Relaxed structures: Mg6GeO8

In Mg6GeO8, every Ge atom was replaced by Si, Ti or Hf. Each began in the structure of Mg6GeO8, and the atoms and the lattice relaxed within its symmetry.

Mg6GeO8 (Fm-3m), relaxed in LDA+U (VASP):
{"group": "Fm-3m", "cell": {"a": 8.306}, "sites": [["Ge", "4a", 0, 0, 0], ["Mg", "24d", 0, 0.25, 0.25], ["O", "8c", 0.25, 0.25, 0.25], ["O", "24e", 0, 0, 0.2288]]}

Mg6SiO8 (Fm-3m), relaxed in PBEsol (our DFT code):
{"group": "Fm-3m", "cell": {"a": 8.328}, "sites": [["Mg", "24d", 0, 0.25, 0.25], ["O", "8c", 0.25, 0.25, 0.25], ["O", "24e", 0, 0, 0.219], ["Si", "4a", 0, 0, 0]]}

Mg6SiO8 (Fm-3m), relaxed in LDA+U (VASP):
{"group": "Fm-3m", "cell": {"a": 8.232}, "sites": [["Mg", "24d", 0, 0.25, 0.25], ["O", "8c", 0.25, 0.25, 0.25], ["O", "24e", 0, 0, 0.2199], ["Si", "4a", 0, 0, 0]]}

Mg6TiO8 (Fm-3m), relaxed in LDA+U (VASP):
{"group": "Fm-3m", "cell": {"a": 8.347}, "sites": [["Mg", "24d", 0, 0.25, 0.25], ["O", "8c", 0.25, 0.25, 0.25], ["O", "24e", 0, 0, 0.2334], ["Ti", "4a", 0, 0, 0]]}

Mg6HfO8 (Fm-3m), relaxed in PBEsol (our DFT code):
{"group": "Fm-3m", "cell": {"a": 8.571}, "sites": [["Hf", "4a", 0, 0, 0], ["Mg", "24d", 0, 0.25, 0.25], ["O", "8c", 0.25, 0.25, 0.25], ["O", "24e", 0, 0, 0.2394]]}

Mg6HfO8 (Fm-3m), relaxed in LDA+U (VASP):
{"group": "Fm-3m", "cell": {"a": 8.46}, "sites": [["Hf", "4a", 0, 0, 0], ["Mg", "24d", 0, 0.25, 0.25], ["O", "8c", 0.25, 0.25, 0.25], ["O", "24e", 0, 0, 0.2401]]}

Mg6HfO8 (Fm-3m), held on the lattice of Mg6GeO8, relaxed in r2SCAN (our DFT code):
{"group": "Fm-3m", "cell": {"a": 8.386}, "sites": [["Hf", "4a", 0, 0, 0], ["Mg", "24d", 0, 0.25, 0.25], ["O", "8c", 0.25, 0.25, 0.25], ["O", "24e", 0, 0, 0.2425]]}

Mg6HfO8 (Fm-3m), held on the lattice of Mg6GeO8, relaxed in PBEsol (our DFT code):
{"group": "Fm-3m", "cell": {"a": 8.408}, "sites": [["Hf", "4a", 0, 0, 0], ["Mg", "24d", 0, 0.25, 0.25], ["O", "8c", 0.25, 0.25, 0.25], ["O", "24e", 0, 0, 0.2424]]}

Mg6HfO8 (Fm-3m), held on the lattice of Mg6GeO8, relaxed in LDA+U (VASP):
{"group": "Fm-3m", "cell": {"a": 8.307}, "sites": [["Hf", "4a", 0, 0, 0], ["Mg", "24d", 0, 0.25, 0.25], ["O", "8c", 0.25, 0.25, 0.25], ["O", "24e", 0, 0, 0.2429]]}
